Relaxed structures: Pt5Ni4Cu

In Pt5Ni4Cu, every Cu atom was replaced by Co, Ag or Au. Each began in the structure of Pt5Ni4Cu, and the atoms and the lattice relaxed within its symmetry.

Pt5Ni4Cu (P4/mmm), spin-polarized, relaxed in PBEsol (VASP):
{"group": "P4/mmm", "cell": {"a": 2.687, "c": 17.875}, "sites": [["Cu", "1b", 0, 0, 0.5], ["Ni", "2g", 0, 0, 0.0996], ["Ni", "2g", 0, 0, 0.2983], ["Pt", "1c", 0.5, 0.5, 0], ["Pt", "2h", 0.5, 0.5, 0.1991], ["Pt", "2h", 0.5, 0.5, 0.397]]}

Pt5Ni4Cu (P4/mmm), spin-polarized, relaxed in LDA (GPAW) (doubtful):
{"group": "P4/mmm", "cell": {"a": 2.665, "c": 17.625}, "sites": [["Cu", "1b", 0, 0, 0.5], ["Ni", "2g", 0, 0, 0.0993], ["Ni", "2g", 0, 0, 0.2978], ["Pt", "1c", 0.5, 0.5, 0], ["Pt", "2h", 0.5, 0.5, 0.1985], ["Pt", "2h", 0.5, 0.5, 0.3967]]}

Pt5Ni4Co (P4/mmm), spin-polarized, relaxed in PBEsol (VASP):
{"group": "P4/mmm", "cell": {"a": 2.673, "c": 17.967}, "sites": [["Co", "1b", 0, 0, 0.5], ["Ni", "2g", 0, 0, 0.0997], ["Ni", "2g", 0, 0, 0.2989], ["Pt", "1c", 0.5, 0.5, 0], ["Pt", "2h", 0.5, 0.5, 0.1992], ["Pt", "2h", 0.5, 0.5, 0.4001]]}

Pt5Ni4Au (P4/mmm), spin-polarized, relaxed in LDA (GPAW) (doubtful):
{"group": "P4/mmm", "cell": {"a": 2.691, "c": 18.088}, "sites": [["Au", "1b", 0, 0, 0.5], ["Ni", "2g", 0, 0, 0.0955], ["Ni", "2g", 0, 0, 0.2865], ["Pt", "1c", 0.5, 0.5, 0], ["Pt", "2h", 0.5, 0.5, 0.191], ["Pt", "2h", 0.5, 0.5, 0.3807]]}
